Relaxed structures: SnGe2S3

Films of SnGe2S3 with (11-20) faces were cut to different thicknesses. Each has the bulk's composition, and bare surfaces. Indices refer to the conventional cell of the ordered crystal (P3m1). On the cubic axes of the simpler crystal in which Ge and Sn aren't told apart, (11-20) is of the type {110}. The in-plane lattice was held at the bulk's, and all atoms relaxed.

The (11-20) surface of SnGe2S3 (P3m1), 3.8 Å film, relaxed in PBEsol (GPAW):
12
Lattice="9.6537 0 0 0 6.6591 0 0 0 14.9235" pbc="T T F"
Sn 6.366 1.067 6.316
Ge 0.042 3.498 6.537
Ge 3.127 5.574 6.558
S 1.729 0.971 6.803
S 4.835 3.155 6.874
S 8.238 5.433 7.005
S 8.238 2.103 7.918
S 4.835 6.485 8.049
S 1.729 4.3 8.12
Ge 0.042 0.168 8.387
Ge 3.127 2.244 8.365
Sn 6.366 4.397 8.607

The (11-20) surface of SnGe2S3 (P3m1), 5.8 Å film, relaxed in PBEsol (GPAW):
18
Lattice="9.6537 0 0 0 6.6591 0 0 0 16.847" pbc="T T F"
Sn 6.301 1.162 6.457
S 4.885 3.136 6.608
S 8.386 5.321 6.603
Ge 3.045 5.751 6.629
S 1.771 0.91 6.678
Ge 9.609 3.479 6.689
S 8.082 2.083 8.423
Ge 3.276 2.173 8.423
S 1.671 4.415 8.423
Sn 6.434 4.369 8.423
Ge 0.123 6.572 8.423
S 4.736 6.623 8.423
S 1.771 0.91 10.169
S 4.885 3.136 10.239
Ge 9.609 3.479 10.158
S 8.386 5.321 10.244
Ge 3.045 5.751 10.218
Sn 6.301 1.162 10.39

The (11-20) surface of SnGe2S3 (P3m1), 7.7 Å film, relaxed in PBEsol (GPAW):
24
Lattice="9.6537 0 0 0 6.6591 0 0 0 18.7705" pbc="T T F"
Sn 6.338 1.11 6.246
Ge 0.052 3.501 6.468
Ge 3.066 5.596 6.51
S 1.714 0.969 6.705
S 4.845 3.187 6.715
S 8.262 5.43 6.709
S 8.251 2.098 7.859
S 4.782 6.499 8.015
S 1.715 4.323 8.126
Ge 0.043 0.068 8.23
Ge 3.167 2.22 8.26
Sn 6.44 4.396 8.401
Sn 6.44 1.067 10.37
Ge 0.043 3.398 10.54
Ge 3.167 5.549 10.511
S 1.715 0.993 10.644
S 4.782 3.169 10.756
S 8.251 5.427 10.911
S 8.262 2.1 12.062
S 1.714 4.299 12.065
S 4.845 6.517 12.055
Ge 0.052 0.171 12.302
Ge 3.066 2.266 12.261
Sn 6.338 4.439 12.524
